Magnetic moments of GdRuGe (Pnma)

The starting structure is Materials Project mp-19714.

Method
VASP relaxed the atoms and the lattice in PBE+U, with PBE PAW potentials (Ge_d, Ru_pv, Gd), a 520 eV cutoff, Gaussian smearing of 0.1 eV, U = 6 eV on Gd f and 4×6×4 k-points along the computed cell's own vectors. The spins are collinear and spin–orbit coupling is left out, so no moment has an orbital part. An atom's moment is the part within a sphere round it, so the atoms' moments needn't add up to the cell's. In a test, a search of spin orders like the one below ended with antiparallel spins for three in four known antiferromagnets, and with parallel ones for seven in eight ferromagnets.

Computing times, on virtual CPUs of a shared server
Method | k-points | Work | Runs | Total CPU time
PBE+U (VASP) | 4×6×4 | 1 cell of 12 atoms, relaxed | 5 | 63 h
A total includes any relaxation, mostly from another method's geometry, and further runs for band edges, spin states, other properties or references, whose cells and meshes can differ.

The PBE+U formation energy is against the pure elements, each relaxed by the same method, and has no fitted corrections. In a test on known compounds, such values lay typically 0.05 eV per atom from measured enthalpies, and over 0.18 in one case of ten. It doesn't show whether the crystal is stable against other compounds.

Structure
The crystal is orthorhombic (Pnma). Its 12-atom cell in JSON:
{"lattice_angstrom": [[7.1448, 0.0, 0.0], [0.0, 4.4749, 0.0], [0.0, 0.0, 7.258]], "species": ["Ge", "Ge", "Ge", "Ge", "Ru", "Ru", "Ru", "Ru", "Gd", "Gd", "Gd", "Gd"], "fractional": [[0.6988, 0.25, 0.6071], [0.3012, 0.75, 0.3929], [0.1988, 0.25, 0.8929], [0.8012, 0.75, 0.1071], [0.1536, 0.75, 0.0645], [0.8464, 0.25, 0.9355], [0.6536, 0.75, 0.4355], [0.3464, 0.25, 0.5645], [0.5181, 0.25, 0.1898], [0.4819, 0.75, 0.8102], [0.0181, 0.25, 0.3102], [0.9819, 0.75, 0.6898]]}

Spin moments in μB, in the same order of atoms:
PBE+U: 0.00 0.00 0.00 0.00 −0.06 −0.06 −0.06 −0.06 6.94 6.94 6.94 6.94

Results
Net spin moment of the 12-atom cell: PBE+U gives 29.02 μB
Formation energy: PBE+U gives −0.638 eV/atom
Volume: PBE+U gives 19.34 Å³ per atom

In PBE+U the state given has parallel spins, and no gap or one of under 0.1 eV. Its spins started with sizes of 7 μB on Gd. The crystal was first relaxed from a start with parallel spins, and one other pattern of signs was then tried at that geometry. The first state is the one given. The other had antiparallel spins that cancel, and lay 8 meV per atom of Gd above it. So small a difference leaves the true order open. The relaxation kept the symmetry of the atoms and their starting spins. Any distortions of under 0.02 Å were then averaged out.